Computed properties of Pb4O2SeTe (P2/m)

This crystal was modelled from Pb4S2SeTe (P2/m; itself made from PbTe by substitution) by replacing S by O.

We optimised the atoms and lattice with plane-wave PBE in our DFT code, keeping the symmetry. We then ran the hybrid B3LYP (PySCF) and mBJ (VASP) on the result. For comparison we relaxed it with the machine-learned potential MACE-MPA-0.

Computing times, on virtual CPUs of a shared Intel Xeon (Granite Rapids) server
Method | k-points | One run
PBE (our DFT code) | 4×6×4 | 74 s on 1 CPU
mBJ (VASP) | 4×6×4 | not given
B3LYP (PySCF) | 2×3×2 | not given
MACE-MPA-0 | n/a | under 1 s on 1 CPU
One run is the wall time to compute the 8-atom cell from scratch, at fixed geometry with those k-points, plus any analysis of its bands, orbitals and charges, which differs between methods.

A machine-learned potential finds that this structure, once disturbed, distorts and gains at least 146 meV per atom. Spin-orbit coupling is left out of the properties listed below, though the crystal holds Pb and Te. A review of the runs doubts the band gap from B3LYP (PySCF), as the k-points may have missed a band edge, or a crossing of bands.

The crystal is monoclinic (P2/m). Its primitive cell in extended XYZ format, in Å:
8
Lattice="7.0632 0 -0.0042 0 4.101 0 -2.3584 0 6.7844" pbc="T T T"
O 2.352 0 3.39
O -1.179 2.051 3.392
Se 0 0 0
Te 3.532 2.051 -0.002
Pb 4.732 0 2.07
Pb -0.028 0 4.711
Pb 1.122 2.051 2.024
Pb 3.583 2.051 4.756

Property | Method and value
Band gap (eV) | PBE gives 0.00, B3LYP gives 0.42, mBJ gives 0.10
Formation energy (eV/atom) | PBE gives −0.588, MACE-MPA-0 gives −0.660
Volume per atom (Å³) | PBE gives 24.56, MACE-MPA-0 gives 24.60
Bulk modulus (GPa) | PBE gives 58

It has no band gap in PBE.

At 0 K, PBE finds it unstable, with imaginary vibration at the zone centre (down to 143i cm⁻¹).